Relaxed structures: Pb2AlNbO6

Biaxial strain was applied to Pb2AlNbO6 in the (001) plane. Positive strain is tensile. Indices refer to the conventional cell of the ordered crystal (P4/mmm). The atoms and the rest of the lattice relaxed, so that the only stress is the imposed one.

Pb2AlNbO6 (P4/mmm), +0.5% biaxial strain in the (001) plane, relaxed in LDA (VASP):
{"group": "P4/mmm", "cell": {"a": 3.934, "c": 7.706}, "sites": [["Al", "1c", 0.5, 0.5, 0], ["Nb", "1d", 0.5, 0.5, 0.5], ["O", "2e", 0, 0.5, 0.5], ["O", "2f", 0, 0.5, 0], ["O", "2h", 0.5, 0.5, 0.2454], ["Pb", "2g", 0, 0, 0.2176]]}

Pb2AlNbO6 (P4/mmm), +1% biaxial strain in the (001) plane, relaxed in LDA (VASP):
{"group": "P4/mmm", "cell": {"a": 3.954, "c": 7.677}, "sites": [["Al", "1c", 0.5, 0.5, 0], ["Nb", "1d", 0.5, 0.5, 0.5], ["O", "2e", 0, 0.5, 0.5], ["O", "2f", 0, 0.5, 0], ["O", "2h", 0.5, 0.5, 0.2452], ["Pb", "2g", 0, 0, 0.2177]]}

Pb2AlNbO6 (P4/mmm), +1.5% biaxial strain in the (001) plane, relaxed in LDA (VASP):
{"group": "P4/mmm", "cell": {"a": 3.974, "c": 7.65}, "sites": [["Al", "1c", 0.5, 0.5, 0], ["Nb", "1d", 0.5, 0.5, 0.5], ["O", "2e", 0, 0.5, 0.5], ["O", "2f", 0, 0.5, 0], ["O", "2h", 0.5, 0.5, 0.245], ["Pb", "2g", 0, 0, 0.2179]]}

Pb2AlNbO6 (P4/mmm), +1.5% biaxial strain in the (001) plane, other dimensions held, relaxed in LDA (VASP):
{"group": "P4/mmm", "cell": {"a": 3.974, "c": 7.736}, "sites": [["Al", "1c", 0.5, 0.5, 0], ["Nb", "1d", 0.5, 0.5, 0.5], ["O", "2e", 0, 0.5, 0.5], ["O", "2f", 0, 0.5, 0], ["O", "2h", 0.5, 0.5, 0.2458], ["Pb", "2g", 0, 0, 0.2171]]}
